Relaxed structures: Fe3Co4Si

One point defect at a time was put into Fe3Co4Si: Si vacancy; Fe vacancy (8-fold site); Co vacancy. The perfect cell has 32 atoms. Its lattice was held, and the atoms relaxed.

Fe3Co4Si (I4/mmm), spin-polarized, relaxed in r2SCAN:
{"group": "I4/mmm", "cell": {"a": 3.994, "c": 11.274}, "sites": [["Co", "8g", 0, 0.5, 0.1244], ["Fe", "2a", 0, 0, 0], ["Fe", "4e", 0, 0, 0.2525], ["Si", "2b", 0, 0, 0.5]]}

A neutral Si vacancy in Fe3Co4Si (I4/mmm), 32-atom cell, spin-polarized, relaxed in r2SCAN:
{"group": "I4/mmm", "cell": {"a": 5.648, "c": 22.547}, "sites": [["Co", "16m", 0.2495, 0.2495, 0.0621], ["Co", "16m", 0.2499, 0.2499, 0.1877], ["Fe", "4c", 0, 0.5, 0], ["Fe", "4e", 0, 0, 0.1221], ["Fe", "4e", 0, 0, 0.2501], ["Fe", "4e", 0, 0, 0.3778], ["Fe", "8g", 0, 0.5, 0.1248], ["Si", "2b", 0, 0, 0.5], ["Si", "4d", 0, 0.5, 0.25]]}

A neutral Si vacancy in Fe3Co4Si (I4/mmm), 32-atom cell, spin-polarized, relaxed in PBEsol:
{"group": "I4/mmm", "cell": {"a": 5.511, "c": 22.731}, "sites": [["Co", "16m", 0.2468, 0.2468, 0.0606], ["Co", "16m", 0.2497, 0.2497, 0.3117], ["Fe", "4c", 0, 0.5, 0], ["Fe", "4e", 0, 0, 0.1228], ["Fe", "4e", 0, 0, 0.2501], ["Fe", "4e", 0, 0, 0.3785], ["Fe", "8g", 0, 0.5, 0.1239], ["Si", "2b", 0, 0, 0.5], ["Si", "4d", 0, 0.5, 0.25]]}

A neutral Fe vacancy (8-fold site) in Fe3Co4Si (I4/mmm), 32-atom cell, spin-polarized, relaxed in r2SCAN:
{"group": "I4/mmm", "cell": {"a": 5.648, "c": 22.547}, "sites": [["Co", "16m", 0.2496, 0.2496, 0.4379], ["Co", "16m", 0.2499, 0.2499, 0.1876], ["Fe", "2b", 0, 0, 0.5], ["Fe", "4d", 0, 0.5, 0.25], ["Fe", "4e", 0, 0, 0.1239], ["Fe", "4e", 0, 0, 0.3758], ["Fe", "8g", 0, 0.5, 0.1221], ["Si", "4c", 0, 0.5, 0], ["Si", "4e", 0, 0, 0.25]]}

A neutral Fe vacancy (8-fold site) in Fe3Co4Si (I4/mmm), 32-atom cell, spin-polarized, relaxed in PBEsol:
{"group": "I4/mmm", "cell": {"a": 5.511, "c": 22.731}, "sites": [["Co", "16m", 0.2465, 0.2465, 0.0604], ["Co", "16m", 0.2494, 0.2494, 0.3118], ["Fe", "2b", 0, 0, 0.5], ["Fe", "4d", 0, 0.5, 0.25], ["Fe", "4e", 0, 0, 0.1243], ["Fe", "4e", 0, 0, 0.3776], ["Fe", "8g", 0, 0.5, 0.1225], ["Si", "4c", 0, 0.5, 0], ["Si", "4e", 0, 0, 0.2498]]}

A neutral Co vacancy in Fe3Co4Si (I4/mmm), 32-atom cell, spin-polarized, relaxed in r2SCAN:
31
Lattice="3.9935 3.9935 0 3.9935 -3.9935 0 0 -3.9935 -11.2737" pbc="T T T"
Co 3.994 -5.99 -9.869
Co 1.997 -3.994 -9.871
Co 5.99 -3.994 -9.869
Co 3.994 -1.997 -9.869
Fe 1.997 -1.989 -8.469
Fe 5.99 -2.004 -8.469
Fe 4.003 -3.994 -8.415
Fe 3.984 0 -8.415
Co 1.997 -3.994 -7.059
Co 3.994 -5.99 -7.022
Co 5.99 -3.994 -6.999
Co 3.994 -1.997 -7.022
Si 3.958 -3.994 -5.599
Fe 1.997 -2.08 -5.584
Fe 5.99 -1.913 -5.584
Si 4.029 0 -5.599
Co 3.994 -1.997 -4.229
Co 1.997 0 -4.239
Co 3.994 1.997 -4.229
Fe 3.929 -3.994 -2.902
Fe 4.059 0 -2.902
Fe 1.997 -2.025 -2.818
Fe 5.99 -1.968 -2.818
Co 3.994 -1.997 -1.418
Co 1.997 0 -1.44
Co 5.99 0 -1.39
Co 3.994 1.997 -1.418
Si 1.997 -1.994 -0.011
Fe 0.011 0 -0.015
Fe 3.983 0 -0.015
Si 1.997 1.994 -0.011

A neutral Co vacancy in Fe3Co4Si (I4/mmm), 32-atom cell, spin-polarized, relaxed in PBEsol:
31
Lattice="3.8967 3.8967 0 3.8967 -3.8967 0 0 -3.8967 -11.3655" pbc="T T T"
Co 3.897 -5.845 -9.99
Co 1.948 -3.897 -9.966
Co 5.845 -3.897 -10.02
Co 3.897 -1.948 -9.99
Fe 3.929 -3.897 -8.495
Fe 5.845 -1.98 -8.518
Fe 1.948 -1.917 -8.518
Fe 3.865 0 -8.495
Co 1.948 -3.897 -7.106
Co 3.897 -5.845 -7.039
Co 3.897 -1.948 -7.039
Co 5.845 -3.897 -6.946
Si 3.835 -3.897 -5.627
Fe 1.948 -2.055 -5.611
Fe 5.845 -1.841 -5.611
Si 3.958 0 -5.627
Co 3.897 -1.948 -4.281
Co 1.948 0 -4.282
Co 3.897 1.948 -4.281
Fe 3.827 -3.897 -2.924
Fe 1.948 -2.01 -2.874
Fe 5.845 -1.887 -2.874
Fe 3.966 0 -2.924
Co 1.948 0 -1.475
Co 3.897 -1.948 -1.422
Co 5.845 0 -1.372
Co 3.897 1.948 -1.422
Si 1.948 -1.928 -0.021
Fe 0.021 0 -0.023
Fe 3.876 0 -0.023
Si 1.948 1.928 -0.021
